Relaxed structures: TaRu3

The outermost plane of Ru on both faces of a (0001) film of TaRu3 was replaced by Al, Co or Rh. The film has 16 atoms in its cell. They relaxed, at the in-plane lattice that an earlier step gave it.

A (0001) film of TaRu3, about 9 Å thick, relaxed in PBEsol:
16
Lattice="5.4915 0 0 -2.7457 4.7558 0 0 0 19.5787" pbc="T T F"
Ru 1.362 0.786 6.562
Ru 4.13 0.786 6.562
Ru 2.746 3.183 6.562
Ta 0 3.171 6.677
Ta 2.746 1.585 8.599
Ru 0 1.583 8.687
Ru -1.375 3.964 8.687
Ru 1.375 3.964 8.687
Ru 1.371 0.792 10.892
Ru 4.121 0.792 10.892
Ru 2.746 3.173 10.892
Ta 0 3.171 10.98
Ta 2.746 1.585 12.901
Ru 0 1.572 13.017
Ru -1.384 3.97 13.017
Ru 1.384 3.97 13.017

A (0001) film of TaRu3, about 9 Å thick, with Al for the outermost Ru, relaxed in PBEsol:
16
Lattice="5.4915 0 0 -2.7457 4.7558 0 0 0 19.4554" pbc="T T F"
Al 1.364 0.787 6.297
Al 4.128 0.787 6.297
Al 2.746 3.181 6.297
Ta 0 3.171 6.632
Ru 0 1.538 8.57
Ru -1.414 3.987 8.57
Ru 1.414 3.987 8.57
Ta 2.746 1.585 8.861
Ta 0 3.171 10.594
Ru 1.332 0.769 10.885
Ru 4.16 0.769 10.885
Ru 2.746 3.218 10.885
Ta 2.746 1.585 12.823
Al 0 1.575 13.158
Al -1.382 3.968 13.158
Al 1.382 3.968 13.158

A (0001) film of TaRu3, about 9 Å thick, with Co for the outermost Ru, spin-polarized, relaxed in PBEsol:
16
Lattice="5.4915 0 0 -2.7457 4.7558 0 0 0 19.4554" pbc="T T F"
Co 1.396 0.806 6.606
Co 4.096 0.806 6.606
Co 2.746 3.144 6.606
Ta 0 3.171 6.704
Ru 0 1.557 8.633
Ta 2.746 1.585 8.569
Ru -1.397 3.977 8.633
Ru 1.397 3.977 8.633
Ru 1.349 0.779 10.822
Ru 4.143 0.779 10.822
Ru 2.746 3.198 10.822
Ta 0 3.171 10.886
Co 0 1.612 12.849
Ta 2.746 1.585 12.751
Co -1.35 3.95 12.849
Co 1.35 3.95 12.849

A (0001) film of TaRu3, about 9 Å thick, with Rh for the outermost Ru, relaxed in PBEsol:
16
Lattice="5.4915 0 0 -2.7457 4.7558 0 0 0 19.4554" pbc="T T F"
Rh 1.366 0.789 6.483
Rh 4.125 0.789 6.483
Rh 2.746 3.178 6.483
Ta 0 3.171 6.661
Ta 2.746 1.585 8.549
Ru 0 1.577 8.649
Ru -1.38 3.967 8.649
Ru 1.38 3.967 8.649
Ru 1.365 0.788 10.806
Ru 4.126 0.788 10.806
Ru 2.746 3.179 10.806
Ta 0 3.171 10.907
Ta 2.746 1.585 12.794
Rh 0 1.578 12.972
Rh -1.379 3.967 12.972
Rh 1.379 3.967 12.972
